Crystal record: MgCu5 (P6/mmm)

This crystal was built from ScCu5 (P6/mmm) by replacing Sc by Mg.

We optimised the atoms and lattice with plane-wave r2SCAN in our DFT code, keeping the symmetry. For comparison we relaxed it with the hybrid HSE06 (our DFT code).

Computing times, on virtual CPUs of a shared Intel Xeon server
Method | k-points | One run
r2SCAN (our DFT code) | 9×9×10 | 48 s on 1 CPU
mBEEF (VASP) | 9×9×10 | not given
r2SCAN+rVV10 (VASP) | 9×9×10 | not given
HSE06 (our DFT code) | 7×7×8 | 49 s on 6 CPUs
HISS+SOC (our DFT code) | 7×7×8 | 2.3 min on 16 CPUs
One run is the wall time to compute the 6-atom cell from scratch, at fixed geometry with those k-points, plus any analysis of its bands, orbitals and charges, which differs between methods.

The plasma energy is the unscreened one, from the bands' slopes on the Fermi surface, which was sampled on a fine grid of its own, and not on the k-mesh. It is not the plasmon's energy, which is shifted by transitions between bands. Among metals that have been measured, Drude fits to optical data mostly come within 10% of such values for simple and noble metals. They are up to about 40% lower for transition metals and their compounds, and lower still for strongly correlated ones. The mean over directions is a root mean square. The resistivity is only the part that phonons cause in a perfect, ordered crystal, by the Boltzmann equation with harmonic phonons and no thermal expansion. In tests, half of 74 compounds measured 1.1 to 2 times r2SCAN's value, or 1.2 to 2.1 times PBEsol's, in part from their defects. A quarter measured more, carbides often several times as much, and a few about a third less than was computed. The mean over directions is the inverse of the mean conductivity, and is near a polycrystal's value. HSE06 tends to make a metal's bands too wide and its moments too large, so a GGA is often nearer to measurement.

Formation energy (eV/atom): r2SCAN gives −0.005, HSE06 gives −0.004
Volume per atom (Å³): r2SCAN gives 13.57, HSE06 gives 14.20
Resistivity from phonons at 300 K (mean over directions), in μΩ cm: r2SCAN gives 7.05
Drude plasma energy (mean over directions), in eV: r2SCAN gives 6.93

It has no band gap in r2SCAN. It has none in HSE06 or HISS+SOC either.

At 0 K, r2SCAN finds no imaginary vibration in a supercell of 162 atoms, though HSE06 finds a vibration that is very soft or unstable.

The crystal is hexagonal (P6/mmm). Its primitive cell in extended XYZ format, in Å:
6
Lattice="4.8167 0 0 -2.4083 4.1714 0 0 0 4.0514" pbc="T T T"
Mg 0 0 0
Cu 0 2.781 0
Cu 2.408 1.39 0
Cu 2.408 0 2.026
Cu 1.204 2.086 2.026
Cu -1.204 2.086 2.026